Relaxed structures: CdHgSTe

Biaxial strain was applied to CdHgSTe in the (0001) plane. Positive strain is tensile. Indices refer to the conventional cell of the ordered crystal (P3m1). The atoms and the rest of the lattice relaxed, so that the only stress is the imposed one.

CdHgSTe (P3m1), relaxed in revPBE (Quantum ESPRESSO):
{"group": "P3m1", "cell": {"a": 4.519, "c": 7.38}, "sites": [["Cd", "1b", "1/3", "2/3", 0.0247], ["Hg", "1c", "2/3", "1/3", 0.4797], ["S", "1b", "1/3", "2/3", 0.3743], ["Te", "1c", "2/3", "1/3", 0.8713]]}

CdHgSTe (P3m1), relaxed in PBE (CP2K):
{"group": "P3m1", "cell": {"a": 4.478, "c": 7.324}, "sites": [["Cd", "1b", "1/3", "2/3", 0.0253], ["Hg", "1c", "2/3", "1/3", 0.4782], ["S", "1b", "1/3", "2/3", 0.3754], ["Te", "1c", "2/3", "1/3", 0.8712]]}

CdHgSTe (P3m1), -0.8% biaxial strain in the (0001) plane, relaxed in PBEsol (VASP):
{"group": "P3m1", "cell": {"a": 4.338, "c": 7.219}, "sites": [["Cd", "1b", "1/3", "2/3", 0.0272], ["Hg", "1c", "2/3", "1/3", 0.4795], ["S", "1b", "1/3", "2/3", 0.3753], ["Te", "1c", "2/3", "1/3", 0.8679]]}

CdHgSTe (P3m1), -0.8% biaxial strain in the (0001) plane, relaxed in revPBE (Quantum ESPRESSO):
{"group": "P3m1", "cell": {"a": 4.482, "c": 7.422}, "sites": [["Cd", "1b", "1/3", "2/3", 0.0261], ["Hg", "1c", "2/3", "1/3", 0.4807], ["S", "1b", "1/3", "2/3", 0.3734], ["Te", "1c", "2/3", "1/3", 0.8698]]}

CdHgSTe (P3m1), -0.8% biaxial strain in the (0001) plane, relaxed in r2SCAN (VASP):
{"group": "P3m1", "cell": {"a": 4.382, "c": 7.279}, "sites": [["Cd", "1b", "1/3", "2/3", 0.0266], ["Hg", "1c", "2/3", "1/3", 0.4805], ["S", "1b", "1/3", "2/3", 0.3746], ["Te", "1c", "2/3", "1/3", 0.8683]]}

CdHgSTe (P3m1), -0.8% biaxial strain in the (0001) plane, relaxed in PBE (CP2K):
{"group": "P3m1", "cell": {"a": 4.442, "c": 7.368}, "sites": [["Cd", "1b", "1/3", "2/3", 0.0267], ["Hg", "1c", "2/3", "1/3", 0.4793], ["S", "1b", "1/3", "2/3", 0.3743], ["Te", "1c", "2/3", "1/3", 0.8696]]}

CdHgSTe (P3m1), +0.8% biaxial strain in the (0001) plane, relaxed in PBEsol (VASP):
{"group": "P3m1", "cell": {"a": 4.408, "c": 7.125}, "sites": [["Cd", "1b", "1/3", "2/3", 0.0242], ["Hg", "1c", "2/3", "1/3", 0.4768], ["S", "1b", "1/3", "2/3", 0.3778], ["Te", "1c", "2/3", "1/3", 0.8713]]}

CdHgSTe (P3m1), +0.8% biaxial strain in the (0001) plane, relaxed in revPBE (Quantum ESPRESSO):
{"group": "P3m1", "cell": {"a": 4.554, "c": 7.341}, "sites": [["Cd", "1b", "1/3", "2/3", 0.0234], ["Hg", "1c", "2/3", "1/3", 0.4789], ["S", "1b", "1/3", "2/3", 0.375], ["Te", "1c", "2/3", "1/3", 0.8727]]}

CdHgSTe (P3m1), +0.8% biaxial strain in the (0001) plane, relaxed in r2SCAN (VASP):
{"group": "P3m1", "cell": {"a": 4.453, "c": 7.187}, "sites": [["Cd", "1b", "1/3", "2/3", 0.0237], ["Hg", "1c", "2/3", "1/3", 0.4778], ["S", "1b", "1/3", "2/3", 0.3769], ["Te", "1c", "2/3", "1/3", 0.8716]]}

CdHgSTe (P3m1), +0.8% biaxial strain in the (0001) plane, relaxed in PBE (CP2K):
{"group": "P3m1", "cell": {"a": 4.514, "c": 7.28}, "sites": [["Cd", "1b", "1/3", "2/3", 0.0239], ["Hg", "1c", "2/3", "1/3", 0.4771], ["S", "1b", "1/3", "2/3", 0.3763], ["Te", "1c", "2/3", "1/3", 0.8727]]}

CdHgSTe (P3m1), +1.6% biaxial strain in the (0001) plane, relaxed in PBEsol (VASP):
{"group": "P3m1", "cell": {"a": 4.443, "c": 7.079}, "sites": [["Cd", "1b", "1/3", "2/3", 0.0227], ["Hg", "1c", "2/3", "1/3", 0.4755], ["S", "1b", "1/3", "2/3", 0.3789], ["Te", "1c", "2/3", "1/3", 0.8729]]}

CdHgSTe (P3m1), +1.6% biaxial strain in the (0001) plane, relaxed in revPBE (Quantum ESPRESSO):
{"group": "P3m1", "cell": {"a": 4.591, "c": 7.301}, "sites": [["Cd", "1b", "1/3", "2/3", 0.0221], ["Hg", "1c", "2/3", "1/3", 0.4781], ["S", "1b", "1/3", "2/3", 0.3756], ["Te", "1c", "2/3", "1/3", 0.8742]]}

CdHgSTe (P3m1), +1.6% biaxial strain in the (0001) plane, relaxed in r2SCAN (VASP):
{"group": "P3m1", "cell": {"a": 4.489, "c": 7.142}, "sites": [["Cd", "1b", "1/3", "2/3", 0.0222], ["Hg", "1c", "2/3", "1/3", 0.4766], ["S", "1b", "1/3", "2/3", 0.378], ["Te", "1c", "2/3", "1/3", 0.8732]]}

CdHgSTe (P3m1), +1.6% biaxial strain in the (0001) plane, relaxed in PBE (CP2K):
{"group": "P3m1", "cell": {"a": 4.55, "c": 7.237}, "sites": [["Cd", "1b", "1/3", "2/3", 0.0226], ["Hg", "1c", "2/3", "1/3", 0.476], ["S", "1b", "1/3", "2/3", 0.3771], ["Te", "1c", "2/3", "1/3", 0.8742]]}

CdHgSTe (P3m1), +1.6% biaxial strain in the (0001) plane, other dimensions held, relaxed in PBEsol (VASP):
{"group": "P3m1", "cell": {"a": 4.443, "c": 7.172}, "sites": [["Cd", "1b", "1/3", "2/3", 0.0237], ["Hg", "1c", "2/3", "1/3", 0.4775], ["S", "1b", "1/3", "2/3", 0.3769], ["Te", "1c", "2/3", "1/3", 0.8718]]}

CdHgSTe (P3m1), +1.6% biaxial strain in the (0001) plane, other dimensions held, relaxed in revPBE (Quantum ESPRESSO):
{"group": "P3m1", "cell": {"a": 4.591, "c": 7.381}, "sites": [["Cd", "1b", "1/3", "2/3", 0.0229], ["Hg", "1c", "2/3", "1/3", 0.4796], ["S", "1b", "1/3", "2/3", 0.3741], ["Te", "1c", "2/3", "1/3", 0.8733]]}

CdHgSTe (P3m1), +1.6% biaxial strain in the (0001) plane, other dimensions held, relaxed in r2SCAN (VASP):
{"group": "P3m1", "cell": {"a": 4.489, "c": 7.233}, "sites": [["Cd", "1b", "1/3", "2/3", 0.0233], ["Hg", "1c", "2/3", "1/3", 0.4785], ["S", "1b", "1/3", "2/3", 0.3761], ["Te", "1c", "2/3", "1/3", 0.8721]]}

CdHgSTe (P3m1), +1.6% biaxial strain in the (0001) plane, other dimensions held, relaxed in PBE (CP2K):
{"group": "P3m1", "cell": {"a": 4.55, "c": 7.324}, "sites": [["Cd", "1b", "1/3", "2/3", 0.0235], ["Hg", "1c", "2/3", "1/3", 0.4778], ["S", "1b", "1/3", "2/3", 0.3754], ["Te", "1c", "2/3", "1/3", 0.8733]]}
